Relaxed structures: NaCu2

In NaCu2, one Cu atom in 16 was replaced by Li, Zn or Cd. All runs used one cell of 24 atoms, in which the atoms and the lattice relaxed.

Li substituting for Cu in NaCu2 (Fd-3m), 1 in 16, relaxed in r2SCAN (VASP):
{"group": "R-3m", "cell": {"a": 10.108, "c": 12.613}, "sites": [["Cu", "9e", 0, 0.5, 0], ["Cu", "18g", 0, 0.2521, 0.5], ["Cu", "18h", 0.0831, 0.1663, 0.173], ["Li", "3a", 0, 0, 0], ["Na", "6c", 0, 0, 0.3779], ["Na", "18h", 0.0009, 0.5005, 0.3748]]}

Li substituting for Cu in NaCu2 (Fd-3m), 1 in 16, relaxed in PBEsol (VASP):
{"group": "R-3m", "cell": {"a": 10.073, "c": 12.585}, "sites": [["Cu", "9e", 0, 0.5, 0], ["Cu", "18g", 0, 0.2517, 0.5], ["Cu", "18h", 0.0831, 0.1662, 0.1734], ["Li", "3a", 0, 0, 0], ["Na", "6c", 0, 0, 0.3783], ["Na", "18h", 0.0014, 0.5007, 0.3747]]}

Zn substituting for Cu in NaCu2 (Fd-3m), 1 in 16, relaxed in r2SCAN (VASP):
{"group": "R-3m", "cell": {"a": 10.15, "c": 12.406}, "sites": [["Cu", "9e", 0, 0.5, 0], ["Cu", "18g", 0, 0.2501, 0.5], ["Cu", "18h", 0.084, 0.1679, 0.1673], ["Na", "6c", 0, 0, 0.3758], ["Na", "18h", 0.0036, 0.5018, 0.3753], ["Zn", "3a", 0, 0, 0]]}

Zn substituting for Cu in NaCu2 (Fd-3m), 1 in 16, relaxed in PBEsol (VASP):
{"group": "R-3m", "cell": {"a": 10.116, "c": 12.365}, "sites": [["Cu", "9e", 0, 0.5, 0], ["Cu", "18g", 0, 0.2502, 0.5], ["Cu", "18h", 0.0838, 0.1677, 0.1673], ["Na", "6c", 0, 0, 0.3758], ["Na", "18h", 0.0036, 0.5018, 0.3753], ["Zn", "3a", 0, 0, 0]]}

Cd substituting for Cu in NaCu2 (Fd-3m), 1 in 16, relaxed in r2SCAN (VASP):
{"group": "R-3m", "cell": {"a": 10.181, "c": 12.622}, "sites": [["Cd", "3a", 0, 0, 0], ["Cu", "9e", 0, 0.5, 0], ["Cu", "18g", 0, 0.2499, 0.5], ["Cu", "18h", 0.085, 0.1699, 0.1734], ["Na", "6c", 0, 0, 0.3773], ["Na", "18h", 0.0057, 0.5029, 0.3755]]}

Cd substituting for Cu in NaCu2 (Fd-3m), 1 in 16, relaxed in PBEsol (VASP):
{"group": "R-3m", "cell": {"a": 10.153, "c": 12.578}, "sites": [["Cd", "3a", 0, 0, 0], ["Cu", "9e", 0, 0.5, 0], ["Cu", "18g", 0, 0.2501, 0.5], ["Cu", "18h", 0.0849, 0.1699, 0.1734], ["Na", "6c", 0, 0, 0.3779], ["Na", "18h", 0.0054, 0.5027, 0.375]]}
